Relaxed structures: Sb2S3

Biaxial strain was applied to Sb2S3 in the (001) plane. Positive strain is tensile. The atoms and the rest of the lattice relaxed, so that the only stress is the imposed one.

Sb2S3 (C2/m), relaxed in PBE+D3(BJ) (our DFT code):
{"group": "C2/m", "cell": {"a": 14.043, "b": 3.799, "c": 9.007, "beta": 95.65}, "sites": [["S", "4i", 0.0667, 0.5, 0.3554], ["S", "4i", 0.1442, 0.5, 0.994], ["S", "4i", 0.161, 0, 0.6529], ["Sb", "4i", 0.0146, 0, 0.7949], ["Sb", "4i", 0.2374, 0, 0.1941]]}

Sb2S3 (C2/m), relaxed in vdW-DF-C09 (SIESTA):
{"group": "C2/m", "cell": {"a": 14.162, "b": 3.826, "c": 8.55, "beta": 94.23}, "sites": [["S", "4i", 0.0655, 0.5, 0.3622], ["S", "4i", 0.1448, 0.5, 0.9941], ["S", "4i", 0.1664, 0, 0.6293], ["Sb", "4i", 0.021, 0, 0.7945], ["Sb", "4i", 0.2314, 0, 0.2092]]}

Sb2S3 (C2/m), -3% biaxial strain in the (001) plane, relaxed in PBE+D3(BJ) (our DFT code):
{"group": "C2/m", "cell": {"a": 13.62, "b": 3.685, "c": 9.381, "beta": 95.76}, "sites": [["S", "4i", 0.0727, 0.5, 0.3624], ["S", "4i", 0.1384, 0.5, 0.9891], ["S", "4i", 0.1611, 0, 0.6594], ["Sb", "4i", 0.0082, 0, 0.7906], ["Sb", "4i", 0.2372, 0, 0.1864]]}

Sb2S3 (C2/m), -3% biaxial strain in the (001) plane, relaxed in r2SCAN+D3(BJ) (our DFT code):
{"group": "C2/m", "cell": {"a": 13.948, "b": 3.677, "c": 9.933, "beta": 99.3}, "sites": [["S", "4i", 0.0806, 0.5, 0.3639], ["S", "4i", 0.1414, 0.5, 0.9903], ["S", "4i", 0.1475, 0, 0.6787], ["Sb", "4i", 0.0036, 0, 0.2158], ["Sb", "4i", 0.2468, 0, 0.1747]]}

Sb2S3 (C2/m), -3% biaxial strain in the (001) plane, relaxed in vdW-DF-C09 (SIESTA):
{"group": "C2/m", "cell": {"a": 13.738, "b": 3.712, "c": 8.863, "beta": 93.43}, "sites": [["S", "4i", 0.069, 0.5, 0.3672], ["S", "4i", 0.1391, 0.5, 0.9916], ["S", "4i", 0.1672, 0, 0.6347], ["Sb", "4i", 0.0167, 0, 0.7931], ["Sb", "4i", 0.2312, 0, 0.2032]]}

Sb2S3 (C2/m), -1.5% biaxial strain in the (001) plane, relaxed in PBE+D3(BJ) (our DFT code):
{"group": "C2/m", "cell": {"a": 13.831, "b": 3.742, "c": 9.175, "beta": 95.52}, "sites": [["S", "4i", 0.0693, 0.5, 0.3584], ["S", "4i", 0.1415, 0.5, 0.9919], ["S", "4i", 0.1613, 0, 0.6558], ["Sb", "4i", 0.0118, 0, 0.7935], ["Sb", "4i", 0.2371, 0, 0.1908]]}

Sb2S3 (C2/m), -1.5% biaxial strain in the (001) plane, relaxed in r2SCAN+D3(BJ) (our DFT code):
{"group": "C2/m", "cell": {"a": 14.154, "b": 3.733, "c": 9.654, "beta": 98.06}, "sites": [["S", "4i", 0.0735, 0.5, 0.3572], ["S", "4i", 0.1443, 0.5, 0.9938], ["S", "4i", 0.1506, 0, 0.6741], ["Sb", "4i", 0.0032, 0, 0.7897], ["Sb", "4i", 0.2457, 0, 0.1798]]}

Sb2S3 (C2/m), -1.5% biaxial strain in the (001) plane, relaxed in vdW-DF-C09 (SIESTA):
{"group": "C2/m", "cell": {"a": 13.951, "b": 3.769, "c": 8.694, "beta": 93.71}, "sites": [["S", "4i", 0.0671, 0.5, 0.3646], ["S", "4i", 0.1421, 0.5, 0.9932], ["S", "4i", 0.1668, 0, 0.6317], ["Sb", "4i", 0.019, 0, 0.7941], ["Sb", "4i", 0.2312, 0, 0.2065]]}

Sb2S3 (C2/m), +1.5% biaxial strain in the (001) plane, relaxed in PBE+D3(BJ) (our DFT code):
{"group": "C2/m", "cell": {"a": 14.253, "b": 3.856, "c": 8.853, "beta": 95.97}, "sites": [["S", "4i", 0.0644, 0.5, 0.3527], ["S", "4i", 0.1468, 0.5, 0.9955], ["S", "4i", 0.1608, 0, 0.65], ["Sb", "4i", 0.0173, 0, 0.7957], ["Sb", "4i", 0.2379, 0, 0.197]]}

Sb2S3 (C2/m), +1.5% biaxial strain in the (001) plane, relaxed in r2SCAN+D3(BJ) (our DFT code):
{"group": "C2/m", "cell": {"a": 14.581, "b": 3.847, "c": 9.301, "beta": 97.73}, "sites": [["S", "4i", 0.0657, 0.5, 0.3495], ["S", "4i", 0.1492, 0.5, 0.9986], ["S", "4i", 0.152, 0, 0.6688], ["Sb", "4i", 0.0109, 0, 0.7947], ["Sb", "4i", 0.2461, 0, 0.1863]]}

Sb2S3 (C2/m), +1.5% biaxial strain in the (001) plane, relaxed in vdW-DF-C09 (SIESTA):
{"group": "C2/m", "cell": {"a": 14.373, "b": 3.884, "c": 8.417, "beta": 94.82}, "sites": [["S", "4i", 0.0637, 0.5, 0.3592], ["S", "4i", 0.1473, 0.5, 0.9947], ["S", "4i", 0.1662, 0, 0.627], ["Sb", "4i", 0.0234, 0, 0.795], ["Sb", "4i", 0.2318, 0, 0.2115]]}

Sb2S3 (C2/m), +3% biaxial strain in the (001) plane, relaxed in PBE+D3(BJ) (our DFT code):
{"group": "C2/m", "cell": {"a": 14.463, "b": 3.913, "c": 8.697, "beta": 96.32}, "sites": [["S", "4i", 0.0617, 0.5, 0.3496], ["S", "4i", 0.1492, 0.5, 0.9966], ["S", "4i", 0.1612, 0, 0.6465], ["Sb", "4i", 0.0206, 0, 0.7963], ["Sb", "4i", 0.2382, 0, 0.2]]}

Sb2S3 (C2/m), +3% biaxial strain in the (001) plane, relaxed in r2SCAN+D3(BJ) (our DFT code):
{"group": "C2/m", "cell": {"a": 14.798, "b": 3.904, "c": 9.182, "beta": 98.34}, "sites": [["S", "4i", 0.0638, 0.5, 0.3471], ["S", "4i", 0.1508, 0, 0.6672], ["S", "4i", 0.1514, 0.5, 0.0004], ["Sb", "4i", 0.013, 0, 0.7959], ["Sb", "4i", 0.2476, 0, 0.1884]]}

Sb2S3 (C2/m), +3% biaxial strain in the (001) plane, relaxed in vdW-DF-C09 (SIESTA):
{"group": "C2/m", "cell": {"a": 14.584, "b": 3.941, "c": 8.288, "beta": 95.49}, "sites": [["S", "4i", 0.0616, 0.5, 0.3554], ["S", "4i", 0.1497, 0.5, 0.9951], ["S", "4i", 0.166, 0, 0.6246], ["Sb", "4i", 0.026, 0, 0.7959], ["Sb", "4i", 0.2324, 0, 0.2138]]}

Sb2S3 (C2/m), +3% biaxial strain in the (001) plane, other dimensions held, relaxed in PBE+D3(BJ) (our DFT code):
{"group": "C2/m", "cell": {"a": 14.463, "b": 3.913, "c": 9.01, "beta": 95.83}, "sites": [["S", "4i", 0.0601, 0.5, 0.3453], ["S", "4i", 0.1484, 0.5, 0.9974], ["S", "4i", 0.1617, 0, 0.6576], ["Sb", "4i", 0.0193, 0, 0.7985], ["Sb", "4i", 0.2388, 0, 0.1928]]}

Sb2S3 (C2/m), +3% biaxial strain in the (001) plane, other dimensions held, relaxed in r2SCAN+D3(BJ) (our DFT code):
{"group": "C2/m", "cell": {"a": 14.798, "b": 3.904, "c": 9.466, "beta": 97.92}, "sites": [["S", "4i", 0.062, 0.5, 0.343], ["S", "4i", 0.1509, 0.5, 0.0005], ["S", "4i", 0.152, 0, 0.6762], ["Sb", "4i", 0.0125, 0, 0.7977], ["Sb", "4i", 0.2474, 0, 0.1824]]}
